Computed properties of MgCdHf2O6 (Amm2)

This crystal was derived from CaZrO3 (Cmcm) by replacing Zr by Hf, then replacing Ca by Cd, then replacing 50% of the Cd by Mg in an ordered pattern.

Method
Our DFT code relaxed the cell in r2SCAN, with our DFT code's soft PAW datasets, plane waves to 500 eV, Gaussian smearing of 0.02 eV. That geometry also served for the hybrid HSE06 (our DFT code). A copy was also relaxed with PBEsol (our DFT code).

Computing times, on virtual CPUs of a shared AMD EPYC server
Method | k-points | One run
r2SCAN (our DFT code) | 8×8×3 | 70 s on 1 CPU
PBEsol (our DFT code) | 8×8×3 | 35 s on 1 CPU
r2SCAN+D3(BJ) (our DFT code) | 8×8×3 | 39 s on 1 CPU
HSE06 (our DFT code) | 4×4×2 | 48 s on 1 CPU
DD-r2SCANH (VASP) | 4×4×2 | not given
HSE06+BSE (VASP) | 8×8×3 | not given
One run is the wall time to compute the 10-atom cell from scratch, at fixed geometry with those k-points, plus any analysis of its bands, orbitals and charges, which differs between methods. One run of DD-r2SCANH (VASP) leaves out the run for its permittivity. The time of a method with +BSE in its name includes its semilocal bands and screening, but not the run whose gap it borrows.

A machine-learned potential finds that this structure, once disturbed, distorts and gains at least 76 meV per atom.

Structure
{"space_group": "Amm2 (No. 38)", "abc_angstrom": [7.62, 3.089, 9.927], "angles": [90, 90, 90], "sites": [["O", "2b", 0.5, 0, 0.9014], ["O", "2a", 0, 0, 0.0802], ["O", "4c", 0.1903, 0, 0.3697], ["O", "4c", 0.3271, 0, 0.6307], ["Mg", "2b", 0.5, 0, 0.2648], ["Cd", "2a", 0, 0, 0.7489], ["Hf", "4c", 0.2554, 0, 0.0019]]}

Hf has 6 O at 2.08 to 2.11 Å; Mg has 8 O at 2.06 to 2.58 Å; Cd has 6 O at 2.28 to 2.43 Å.

Stability
At 0 K, r2SCAN finds it unstable, with imaginary vibration at the zone centre (down to 44i cm⁻¹).

Properties
Property | r2SCAN | HSE06 | PBEsol
Band gap (eV) | 3.94 | 4.91 | 3.25
Formation energy (eV/atom) | −2.960 | n/a | −2.744
Volume per atom (Å³) | 11.68 | n/a | 11.59
Harmonic-mean electron mass (m_e) | 0.440 | n/a | 0.396
Harmonic-mean hole mass (m_e) | 0.87 | n/a | 0.82
Long-wavelength refractive index | 2.08 | n/a | 2.19

In r2SCAN the gap is direct; the valence edge is mainly O p. Excitons were added by the Bethe-Salpeter equation (HSE06+BSE, in VASP), on PBEsol bands moved rigidly to the gap of HSE06. The equation's k-mesh and limited bands can put its refractive index 5% off, or 10% near the absorption edge. HSE06's gap is often 1 to 3 eV too narrow in a wide-gap crystal, and about 1 eV in a thin film, which puts the excitons too low by as much, and an index up to 15% too high. In HSE06+BSE, the mean refractive index at 589 nm is 2.19.